Ba4IrSe6 (R-3c)

Ba4IrSe6 was built from Ba4IrO6 (R-3c) by replacing O by Se.

We optimised the atoms and lattice with plane-wave r2SCAN in VASP, keeping the symmetry. We then ran HLE17 (VASP) on the result. For comparison we relaxed it with PBEsol (VASP) and the machine-learned potential MACE-MPA-0.

Computing times, on virtual CPUs of a shared Intel Xeon server
Method | k-points | One run
r2SCAN (VASP) | 4×4×4 | not given
r2SCAN (GPAW) | 4×4×4 | 18 min on 8 CPUs
PBEsol (VASP) | 4×4×4 | not given
HLE17 (VASP) | 4×4×4 | not given
HSE06 (VASP) | 2×2×2 | not given
HSEsol (VASP) | 2×2×2 | not given
MACE-MPA-0 | n/a | under 1 s on 1 CPU
One run is the wall time to compute the 22-atom cell from scratch, at fixed geometry with those k-points, plus any analysis of its bands, orbitals and charges, which differs between methods.

HLE17 is the meta-GGA TPSS with its exchange raised by a quarter and its correlation halved, for band gaps. The density of states is a broadened average over interpolated bands, and can be 20% or more from the value at the Fermi level itself.

The crystal is trigonal, R-3c (No. 167, hexagonal axes), with a = 12.281 Å, c = 15.408 Å. Its sites are Se 36f (0.1843, 0.0272, 0.0961); Ba 6a (0, 0, 1/4), 18e (0, 0.3751, 1/4); Ir 6b (0, 0, 0).

Formation energy (eV/atom): r2SCAN gives −1.728, PBEsol gives −1.508, MACE-MPA-0 gives −1.490
Volume per atom (Å³): r2SCAN gives 30.49, PBEsol gives 29.04, MACE-MPA-0 gives 31.81
Bulk modulus (GPa): MACE-MPA-0 gives 27
Density of states within 0.4 eV of E_F (states/eV per atom): r2SCAN gives 0.67, PBEsol gives 0.62, HLE17 gives 0.80

It has no band gap in r2SCAN, and the states at the Fermi level are mainly Se p and Ir d.

At 0 K, MACE-MPA-0 finds no imaginary vibration at the zone centre.